Relaxed structures: VSn2Se6

In VSn2Se6, every Sn atom was replaced by Zr, Hf or Pt. Each began in the structure of VSn2Se6, and the atoms and the lattice relaxed within its symmetry.

VSn2Se6 (P-3m1), spin-polarized, unstable to distortion according to a learned potential, relaxed in rev-vdW-DF2 (VASP):
{"group": "P-3m1", "cell": {"a": 3.755, "c": 17.789}, "sites": [["Se", "2d", "1/3", "2/3", 0.2678], ["Se", "2d", "1/3", "2/3", 0.5775], ["Se", "2d", "1/3", "2/3", 0.9164], ["Sn", "2c", 0, 0, 0.1757], ["V", "1b", 0, 0, 0.5]]}

VPt2Se6 (P-3m1), held on the lattice of VSn2Se6, spin-polarized, relaxed in rev-vdW-DF2 (VASP):
{"group": "P-3m1", "cell": {"a": 3.755, "c": 17.789}, "sites": [["Pt", "2c", 0, 0, 0.1972], ["Se", "2d", "1/3", "2/3", 0.2706], ["Se", "2d", "1/3", "2/3", 0.578], ["Se", "2d", "1/3", "2/3", 0.8772], ["V", "1b", 0, 0, 0.5]]}
